Crystal record: CrNi5 (Amm2)

The starting structure is a calculated one from the Alexandria database (agm003197064).

Method
We optimised the atoms and lattice with plane-wave PBEsol in VASP, keeping the symmetry. We then ran r2SCAN (VASP) and BEEF-vdW (VASP) on the result. For comparison we relaxed it with the machine-learned potential MACE-MPA-0.

Computing times, on virtual CPUs of a shared AMD EPYC server
Method | k-points | One run
PBEsol (VASP) | 14×9×14 | not given
BEEF-vdW (VASP) | 14×9×14 | not given
r2SCAN (VASP) | 14×9×14 | not given
MACE-MPA-0 | n/a | under 1 s on 1 CPU
PBEsol+DMFT (w2dynamics) | 14×8×14 | 19 min on 16 CPUs
One run is the wall time to compute the 6-atom cell from scratch, at fixed geometry with those k-points, plus any analysis of its bands, orbitals and charges, which differs between methods. DMFT's k-points and times are for primitive cells, which can have fewer atoms, and one run covers its bands and all the iterations of its loop.

BEEF-vdW is a GGA with nonlocal correlation for dispersion forces, fitted with surface chemistry in mind. The density of states is a broadened average over interpolated bands, and can be 20% or more from the value at the Fermi level itself. The spins were started parallel, and another order may lie lower.

Structure
data_CrNi5
_symmetry_space_group_name_H-M 'Amm2'
_symmetry_Int_Tables_number 38
_cell_length_a 3.996
_cell_length_b 2.446
_cell_length_c 12.812
_cell_angle_alpha 90
_cell_angle_beta 90
_cell_angle_gamma 90
loop_
_atom_site_label
_atom_site_fract_x
_atom_site_fract_y
_atom_site_fract_z
Cr1 0 0 0.9994
Ni1 0 0 0.6663
Ni2 0 0 0.3351
Ni3 0.5 0 0.8932
Ni4 0.5 0 0.5602
Ni5 0.5 0 0.2256

Properties
Property | Method and value
Formation energy (eV/atom) | PBEsol gives 0.020, MACE-MPA-0 gives 0.032
Spin moment per atom (μB) | PBEsol gives 0.15, r2SCAN gives 0.71, BEEF-vdW gives 0.23
Volume per atom (Å³) | PBEsol gives 10.43, MACE-MPA-0 gives 10.96
Bulk modulus (GPa) | MACE-MPA-0 gives 202
Density of states within 0.4 eV of E_F (states/eV per atom) | PBEsol gives 1.62, r2SCAN gives 1.26, BEEF-vdW gives 1.57

It has no band gap in PBEsol, and the states at the Fermi level are mainly Ni d. With 19×12×19 k-points in place of 14×9×14, PBEsol gives a spin moment per atom of 0.19 μB. Dynamical mean-field theory (PBEsol+DMFT in w2dynamics; U = 4.5 eV and J = 0.7 eV on Cr d; U = 8.5 eV and J = 0.93 eV on Ni d) describes the paramagnet at 600 K. Such results depend on U and J. The paramagnet is a Fermi liquid. It has a mass enhancement of 1.8 and unscreened d moments of up to 0.9 μB.

Stability
At 0 K, MACE-MPA-0 finds no imaginary vibration in a supercell of 48 atoms.